Relaxed structures: VNbCN

Films of VNbCN with (11-20) faces were cut to different thicknesses. Each has the bulk's composition, and bare surfaces. The in-plane lattice was held at the bulk's, and all atoms relaxed.

VNbCN (P3m1), relaxed in PBE (Quantum ESPRESSO):
{"group": "P3m1", "cell": {"a": 2.912, "c": 5.518}, "sites": [["C", "1b", "1/3", "2/3", 0.766], ["N", "1b", "1/3", "2/3", 0.2366], ["Nb", "1c", "2/3", "1/3", 0.5003], ["V", "1c", "2/3", "1/3", 0.9971]]}

The (11-20) surface of VNbCN (P3m1), 4.4 Å film, relaxed in PBE (Quantum ESPRESSO):
12
Lattice="5.5178 0 0 0 5.0438 0 0 0 15.9119" pbc="T T F"
Nb 2.749 4.287 6.517
C 1.339 0.742 6.649
N 4.178 0.701 6.665
V 5.51 4.389 6.735
V 0.025 1.633 7.956
Nb 2.775 1.674 7.956
N 4.165 3.344 7.956
C 1.35 3.374 7.956
N 4.178 0.701 9.247
V 5.51 4.389 9.177
C 1.339 0.742 9.263
Nb 2.749 4.287 9.395

The (11-20) surface of VNbCN (P3m1), 5.8 Å film, relaxed in PBE (Quantum ESPRESSO):
16
Lattice="5.5178 0 0 0 5.0438 0 0 0 17.3679" pbc="T T F"
Nb 2.739 4.32 6.506
C 1.327 0.729 6.676
N 4.186 0.682 6.721
V 5.506 4.374 6.787
Nb 2.767 1.679 7.938
N 4.181 3.337 7.897
C 1.342 3.374 7.929
V 0.024 1.679 7.964
C 1.342 0.852 9.439
V 0.024 4.201 9.404
Nb 2.767 4.201 9.43
N 4.181 0.816 9.471
V 5.506 1.852 10.58
N 4.186 3.204 10.647
C 1.327 3.251 10.692
Nb 2.739 1.798 10.862

The (11-20) surface of VNbCN (P3m1), 7.3 Å film, relaxed in PBE (Quantum ESPRESSO):
20
Lattice="5.5178 0 0 0 5.0438 0 0 0 18.8238" pbc="T T F"
Nb 2.743 4.306 6.505
C 1.324 0.716 6.692
N 4.185 0.683 6.726
V 5.504 4.382 6.772
Nb 2.77 1.686 7.927
N 4.189 3.348 7.937
C 1.329 3.363 7.925
V 0.014 1.66 8.012
C 1.322 0.866 9.412
N 4.202 0.861 9.412
V 0.012 4.226 9.412
Nb 2.766 4.197 9.412
V 0.014 1.66 10.812
Nb 2.77 1.686 10.897
N 4.189 3.348 10.886
C 1.329 3.363 10.899
C 1.324 0.716 12.132
N 4.185 0.683 12.098
V 5.504 4.382 12.052
Nb 2.743 4.306 12.318

The (11-20) surface of VNbCN (P3m1), 8.7 Å film, relaxed in PBE (Quantum ESPRESSO):
24
Lattice="5.5178 0 0 0 5.0438 0 0 0 20.2798" pbc="T T F"
Nb 2.743 4.324 6.494
C 1.321 0.716 6.699
N 4.188 0.684 6.735
V 5.501 4.373 6.773
Nb 2.77 1.685 7.92
N 4.19 3.342 7.915
C 1.327 3.355 7.895
V 0.017 1.656 8.002
C 1.312 0.858 9.414
N 4.206 0.858 9.437
V 0.011 4.214 9.449
Nb 2.762 4.197 9.404
V 0.011 1.692 10.831
N 4.206 3.38 10.843
Nb 2.762 1.675 10.875
C 1.312 3.38 10.865
V 0.017 4.178 12.278
C 1.327 0.833 12.384
N 4.19 0.821 12.365
Nb 2.77 4.206 12.36
V 5.501 1.852 13.507
N 4.188 3.206 13.544
C 1.321 3.238 13.581
Nb 2.743 1.802 13.786
